Computed properties of YRh3Al (Pm-3m)

YRh3Al was modelled from YRh3B (Pm-3m) by replacing B by Al.

The geometry is from PBEsol (VASP, 520 eV cutoff) under symmetry constraints. Values from the machine-learned potential PET-OMAD-S and LDA (GPAW) follow a separate relaxation.

Computing times, on virtual CPUs of a shared Intel Xeon server
Method | k-points | One run
PBEsol (VASP) | 9×9×9 | not given
LDA (GPAW) | 9×9×9 | 56 s on 2 CPUs
MS2 (VASP) | 9×9×9 | not given
PET-OMAD-S | n/a | under 1 s on 1 CPU
One run is the wall time to compute the 5-atom cell from scratch, at fixed geometry with those k-points, plus any analysis of its bands, orbitals and charges, which differs between methods.

A machine-learned potential finds that this structure, once disturbed, distorts and gains at least 290 meV per atom. The density of states is a broadened average over interpolated bands, and can be 20% or more from the value at the Fermi level itself.

Property | PBEsol | PET-OMAD-S | LDA
Formation energy (eV/atom) | −0.256 | −0.292 | −0.260
Volume per atom (Å³) | 17.65 | 17.65 | 17.29
Bulk modulus (GPa) | 135 | 134 | 143
Density of states at E_F (states/eV per atom) | 0.90 | n/a | 0.89
Shear modulus (GPa) | 39 | 40 | 40
Highest phonon at Γ (cm⁻¹) | 526 | 519 | 537

It has no band gap in PBEsol, and the states at the Fermi level are mainly Rh d.

At 0 K, PBEsol finds it unstable, with imaginary vibration at the zone centre (down to 106i cm⁻¹).

The crystal is cubic (Pm-3m). Its primitive cell in POSCAR format:
YRh3Al
1.0
4.452 0 0
0 4.452 0
0 0 4.452
Al Y Rh
1 1 3
Direct
0.5 0.5 0.5
0 0 0
0 0.5 0.5
0.5 0.5 0
0.5 0 0.5